Relaxed structures: Nb2AsP

In Nb2AsP, one Nb atom in 16 (site 2 of 2) was replaced by Hf or Ta. All runs used one cell of 32 atoms, in which the atoms and the lattice relaxed.

Hf substituting for Nb (site 2 of 2) in Nb2AsP (Pc), 1 in 16, relaxed in PBE (VASP):
32
Lattice="5.1128 -1.7105 -5.8164 -1.702 5.1369 -5.816 6.8148 6.8474 -0.0036" pbc="T T T"
As 6.801 6.851 -10.666
As 3.374 3.454 -10.649
Nb 5.147 3.438 -8.718
Nb 5.072 6.845 -8.729
Nb 8.559 6.843 -8.728
Nb 8.486 10.276 -8.728
P 3.406 1.73 -7.779
P 6.816 5.15 -7.779
As 6.814 8.519 -7.765
As 3.401 5.122 -7.747
Nb 3.413 0.043 -5.818
Nb 3.4 3.385 -5.814
Hf 0.005 3.463 -5.813
Nb 6.821 3.46 -5.827
Nb 0.002 6.825 -5.819
Nb 6.819 6.799 -5.821
Nb 3.412 6.887 -5.814
Nb 3.42 10.228 -5.815
P 5.125 1.718 -4.873
As 5.096 5.129 -4.85
P 8.534 5.133 -4.874
P 1.742 5.169 -4.854
P 5.105 8.53 -4.856
As 1.705 1.687 -4.834
Nb 3.451 1.719 -2.913
Nb 3.377 5.142 -2.903
Nb 6.847 5.136 -2.924
Nb 6.775 8.562 -2.905
P 1.703 0.04 -1.974
P 5.121 3.438 -1.958
As 1.702 3.412 -1.945
As 5.122 6.824 -1.933

Ta substituting for Nb (site 2 of 2) in Nb2AsP (Pc), 1 in 16, relaxed in PBE (VASP):
32
Lattice="5.1159 -1.7041 -5.7902 -1.7024 5.1186 -5.7895 6.8179 6.8223 -0.0046" pbc="T T T"
As 3.394 3.417 -10.61
As 6.806 6.827 -10.615
Nb 5.157 3.414 -8.687
Nb 5.076 6.828 -8.684
Nb 8.567 6.828 -8.691
Nb 8.487 10.238 -8.683
P 3.412 1.721 -7.742
As 3.414 5.102 -7.719
P 6.822 5.132 -7.746
As 6.821 8.511 -7.718
Nb 3.414 0.042 -5.79
Nb 3.408 3.372 -5.79
Ta 0.005 3.455 -5.789
Nb 6.823 3.453 -5.794
Nb 0.004 6.786 -5.787
Nb 6.822 6.779 -5.79
Nb 3.414 6.865 -5.793
Nb 3.418 10.194 -5.792
P 5.132 8.53 -4.851
As 1.688 1.703 -4.821
P 5.128 1.709 -4.849
P 1.718 5.12 -4.849
As 5.097 5.116 -4.825
P 8.539 5.117 -4.85
Nb 3.45 1.708 -2.897
Nb 3.368 5.12 -2.895
Nb 6.857 5.119 -2.897
Nb 6.777 8.533 -2.895
P 5.114 3.424 -1.955
P 1.705 0.012 -1.948
As 1.706 3.394 -1.928
As 5.114 6.806 -1.932
